Relaxed structures: ZnWO4

One point defect at a time was put into ZnWO4: W-on-Zn antisite; W vacancy; Zn interstitial. The perfect cell has 24 atoms. Its lattice was held, and the atoms relaxed.

A neutral W-on-Zn antisite in ZnWO4 (P2/c), 24-atom cell, spin-polarized, relaxed in PBEsol (GPAW):
24
Lattice="-4.6161 0 -4.9121 4.7112 0 -4.9068 4.6637 -5.7105 0.0027" pbc="T T T"
Zn 2.409 -3.88 -8.551
W 0.083 -1.019 -8.592
O 1.274 -2.149 -7.841
O 5.756 -5.099 -7.712
O -1.022 -0.653 -6.987
O 3.534 -3.559 -6.906
W 4.688 -4.736 -6.161
Zn 2.391 -1.86 -6.135
O 1.248 -3.559 -5.364
O 5.902 -3.512 -5.434
O -3.522 -0.653 -5.289
O 1.08 -0.588 -5.255
O 3.696 -5.093 -4.56
O 8.354 -5.099 -4.554
O -1.191 -2.057 -4.531
O 3.508 -2.149 -4.429
Zn 2.374 -3.88 -3.72
W 0.036 -0.939 -3.682
O 5.703 -5.093 -2.799
O 1.262 -2.057 -2.833
O -1.008 -0.588 -2.109
O 3.496 -3.512 -1.925
W 4.711 -4.736 -1.198
W 2.344 -2.058 -1.226

A neutral W vacancy in ZnWO4 (P2/c), 24-atom cell, spin-polarized, relaxed in PBEsol (GPAW):
23
Lattice="-4.6161 0 -4.9121 4.7112 0 -4.9068 4.6637 -5.7105 0.0027" pbc="T T T"
Zn 2.415 -3.803 -8.59
W 0.159 -0.801 -8.298
O 5.823 -5.119 -7.793
O 1.304 -2.133 -7.77
O 3.64 -3.319 -7.104
O -1.131 -0.825 -7.055
Zn 2.579 -1.951 -6.105
O 1.316 -3.657 -5.458
O 5.806 -3.319 -5.165
O 1.25 -0.825 -5.218
O -3.68 -0.652 -5.237
O 3.624 -5.119 -4.476
O 8.348 -5.115 -4.544
O -1.185 -2.133 -4.504
O 3.624 -2.202 -4.419
W -0.041 -0.801 -3.976
Zn 2.368 -3.74 -3.681
O 1.111 -2.202 -2.942
O 5.715 -5.115 -2.813
O -0.912 -0.652 -2.13
O 3.419 -3.657 -1.903
Zn 2.156 -1.951 -1.256
W 4.676 -4.75 -1.225
